Computed properties of Co3NiCu2 (Amm2)

This crystal was built from Co3AgCu2 (Amm2; itself made from Cu by substitution) by replacing Ag by Ni.

Structure relaxed by PBEsol in our DFT code. Also run on that structure: the hybrid HSE06 (our DFT code) and OFR2 (VASP). Relaxed separately: the machine-learned potential MACE-MPA-0.

Computing times, on virtual CPUs of a shared AMD EPYC server
Method | k-points | One run
PBEsol (our DFT code) | 11×11×11 | 3.2 min on 1 CPU
OFR2 (VASP) | 11×11×11 | not given
r2SCAN (GPAW) | 11×11×11 | not given
HSE06 (our DFT code) | 9×9×9 | 2 min on 12 CPUs
MACE-MPA-0 | n/a | under 1 s on 1 CPU
PBEsol+DMFT (w2dynamics) | 10×10×10 | not given
One run is the wall time to compute the 6-atom cell from scratch, at fixed geometry with those k-points, plus any analysis of its bands, orbitals and charges, which differs between methods. DMFT's k-points and times are for primitive cells, which can have fewer atoms, and one run covers its bands and all the iterations of its loop.

HSE06 tends to make a metal's bands too wide and its moments too large, so a GGA is often nearer to measurement. OFR2 is an orbital-free form of r2SCAN, made for metals, which takes the density's Laplacian in place of the kinetic energy density. The density of states is a broadened average over interpolated bands, and can be 20% or more from the value at the Fermi level itself. The spins were started parallel, and another order may lie lower.

Formation energy (eV/atom): PBEsol gives 0.120, MACE-MPA-0 gives 0.107
Spin moment per atom (μB): PBEsol gives 0.93, HSE06 gives 1.11, OFR2 gives 0.97
Volume per atom (Å³): PBEsol gives 10.74, MACE-MPA-0 gives 11.27
Bulk modulus (GPa): MACE-MPA-0 gives 173
Density of states at E_F (states/eV per atom): PBEsol gives 1.15, HSE06 gives 0.31, OFR2 gives 0.97

It has no band gap in PBEsol, and the states at the Fermi level are mainly Co d. It has none in HSE06 either. Dynamical mean-field theory (PBEsol+DMFT in w2dynamics; U = 7.3 eV and J = 0.88 eV on Co d; U = 8.5 eV and J = 0.93 eV on Ni d) describes the paramagnet at 600 K. Such results depend on U and J. The paramagnet is a metal whose quasiparticles are damped, so its mass enhancement is rough. It has a mass enhancement of 3.1 and unscreened d moments of up to 1.2 μB.

At 0 K, MACE-MPA-0 finds no imaginary vibration in a supercell of 48 atoms. In PBEsol it is unstable against its elements.

data_Co3NiCu2
_symmetry_space_group_name_H-M 'Amm2'
_symmetry_Int_Tables_number 38
_cell_length_a 3.513
_cell_length_b 3.504
_cell_length_c 10.465
_cell_angle_alpha 90
_cell_angle_beta 90
_cell_angle_gamma 90
loop_
_atom_site_label
_atom_site_fract_x
_atom_site_fract_y
_atom_site_fract_z
Co1 0 0 0.0018
Co2 0.5 0 0.5029
Co3 0.5 0 0.1592
Cu1 0 0 0.3345
Cu2 0 0 0.667
Ni1 0.5 0 0.8346